Relaxed structures: MnRuFeGa

In MnRuFeGa, one Ga atom in 8 was replaced by Si or Zn. All runs used one cell of 32 atoms, in which the atoms and the lattice relaxed.

MnRuFeGa (R3m), spin-polarized, relaxed in PBEsol:
{"group": "R3m", "cell": {"a": 4.088, "c": 9.993}, "sites": [["Fe", "3a", 0, 0, 0.25], ["Ga", "3a", 0, 0, 0.5], ["Mn", "3a", 0, 0, 0.9999], ["Ru", "3a", 0, 0, 0.7501]]}

Si substituting for Ga in MnRuFeGa (R3m), 1 in 8, spin-polarized, relaxed in PBEsol:
{"group": "R3m", "cell": {"a": 8.163, "c": 19.956}, "sites": [["Fe", "3a", 0, 0, 0.3757], ["Fe", "3a", 0, 0, 0.8723], ["Fe", "9b", 0.0066, 0.5033, 0.3758], ["Fe", "9b", 0.1673, 0.3346, 0.2082], ["Ga", "3a", 0, 0, 0.25], ["Ga", "9b", 0.0009, 0.5005, 0.2497], ["Ga", "9b", 0.1672, 0.3344, 0.0836], ["Mn", "3a", 0, 0, 0.0001], ["Mn", "3a", 0, 0, 0.5002], ["Mn", "9b", 0.0013, 0.5007, 0.9997], ["Mn", "9b", 0.1675, 0.3349, 0.8338], ["Ru", "3a", 0, 0, 0.1243], ["Ru", "3a", 0, 0, 0.6277], ["Ru", "9b", 0.0016, 0.5008, 0.6252], ["Ru", "9b", 0.1703, 0.3407, 0.4573], ["Si", "3a", 0, 0, 0.75]]}

Zn substituting for Ga in MnRuFeGa (R3m), 1 in 8, spin-polarized, relaxed in PBEsol:
{"group": "R3m", "cell": {"a": 8.173, "c": 19.973}, "sites": [["Fe", "3a", 0, 0, 0.3748], ["Fe", "3a", 0, 0, 0.8756], ["Fe", "9b", 0.0008, 0.5004, 0.8751], ["Fe", "9b", 0.1671, 0.3343, 0.7082], ["Ga", "3a", 0, 0, 0.2501], ["Ga", "9b", 0.0003, 0.5001, 0.75], ["Ga", "9b", 0.1667, 0.3334, 0.5834], ["Mn", "3a", 0, 0, 0.0001], ["Mn", "3a", 0, 0, 0.5], ["Mn", "9b", 0.0018, 0.5009, 0.4995], ["Mn", "9b", 0.1674, 0.3349, 0.3338], ["Ru", "3a", 0, 0, 0.1253], ["Ru", "3a", 0, 0, 0.6246], ["Ru", "9b", 0.001, 0.5005, 0.1251], ["Ru", "9b", 0.167, 0.334, 0.9581], ["Zn", "3a", 0, 0, 0.7501]]}

Zn substituting for Ga in MnRuFeGa (R3m), 1 in 8, spin-polarized, relaxed in r2SCAN (doubtful):
{"group": "R3m", "cell": {"a": 8.331, "c": 20.822}, "sites": [["Fe", "3a", 0, 0, 0.3759], ["Fe", "3a", 0, 0, 0.8752], ["Fe", "9b", 0.0019, 0.501, 0.3767], ["Fe", "9b", 0.167, 0.3339, 0.2096], ["Ga", "3a", 0, 0, 0.248], ["Ga", "9b", 0.1669, 0.3338, 0.5814], ["Ga", "9b", 0.1672, 0.3343, 0.0824], ["Mn", "3a", 0, 0, 0.0001], ["Mn", "3a", 0, 0, 0.5011], ["Mn", "9b", 0.0007, 0.5003, 0.5018], ["Mn", "9b", 0.1674, 0.3349, 0.3351], ["Ru", "3a", 0, 0, 0.1225], ["Ru", "3a", 0, 0, 0.6228], ["Ru", "9b", 0.0002, 0.5001, 0.1237], ["Ru", "9b", 0.0012, 0.5006, 0.6245], ["Zn", "3a", 0, 0, 0.7487]]}
